Relaxed structures: Cu3Al4

Films of Cu3Al4 with (100) faces were cut to different thicknesses. Each has the bulk's composition, and bare surfaces. Indices refer to the conventional cell of the ordered crystal (C2/m). On the cubic axes of the simpler crystal in which Al and Cu aren't told apart, (100) is of the type {221}. The in-plane lattice was held at the bulk's, and all atoms relaxed.

The (100) surface of Cu3Al4 (C2/m), 4.3 Å film, relaxed in PBE:
7
Lattice="2.8709 0 0 0 7.8692 0 0 0 16.7337" pbc="T T F"
Al 0 0.828 6.615
Cu 1.435 2.948 7.051
Al 0 5.002 7.628
Cu 1.435 7.412 8.367
Al 0 1.953 9.105
Cu 1.435 4.007 9.683
Al 0 6.127 10.118

The (100) surface of Cu3Al4 (C2/m), 8.7 Å film, relaxed in PBE:
14
Lattice="2.8709 0 0 0 7.8692 0 0 0 21.0729" pbc="T T F"
Al 0 0.859 6.499
Cu 1.435 3.019 7.078
Al 0 5.106 7.587
Cu 1.435 7.403 8.289
Al 0 1.94 8.941
Cu 1.435 3.999 9.66
Al 0 6.084 10.157
Al 1.435 0.414 10.916
Cu 0 2.499 11.413
Al 1.435 4.558 12.131
Cu 0 6.964 12.784
Al 1.435 1.392 13.486
Cu 0 3.479 13.995
Al 1.435 5.639 14.574

The (100) surface of Cu3Al4 (C2/m), 13.0 Å film, relaxed in PBE:
21
Lattice="2.8709 0 0 0 7.8692 0 0 0 25.412" pbc="T T F"
Al 0 0.868 6.5
Cu 1.435 3.022 7.079
Al 0 5.093 7.602
Cu 1.435 7.396 8.303
Al 0 1.968 8.948
Cu 1.435 4.003 9.665
Al 0 6.077 10.165
Al 1.435 0.429 10.838
Cu 0 2.549 11.438
Al 1.435 4.638 12.109
Cu 0 6.955 12.706
Al 1.435 1.403 13.303
Cu 0 3.492 13.974
Al 1.435 5.612 14.574
Al 0 7.833 15.247
Cu 1.435 2.039 15.747
Al 0 4.073 16.464
Cu 1.435 6.514 17.109
Al 0 0.948 17.81
Cu 1.435 3.02 18.333
Al 0 5.173 18.912

The (100) surface of Cu3Al4 (C2/m), 17.4 Å film, relaxed in PBE:
28
Lattice="2.8709 0 0 0 7.8692 0 0 0 29.7511" pbc="T T F"
Al 0 0.883 6.495
Cu 1.435 3.038 7.081
Al 0 5.115 7.583
Cu 1.435 7.399 8.296
Al 0 1.97 8.949
Cu 1.435 4.006 9.659
Al 0 6.082 10.153
Al 1.435 0.432 10.837
Cu 0 2.548 11.444
Al 1.435 4.643 12.094
Cu 0 6.956 12.709
Al 1.435 1.431 13.303
Cu 0 3.504 13.973
Al 1.435 5.609 14.563
Al 0 7.845 15.188
Cu 1.435 2.081 15.778
Al 0 4.153 16.448
Cu 1.435 6.498 17.043
Al 0 0.941 17.657
Cu 1.435 3.037 18.307
Al 0 5.152 18.914
Al 1.435 7.371 19.598
Cu 0 1.578 20.092
Al 1.435 3.614 20.802
Cu 0 6.054 21.455
Al 1.435 0.469 22.168
Cu 0 2.546 22.67
Al 1.435 4.701 23.256
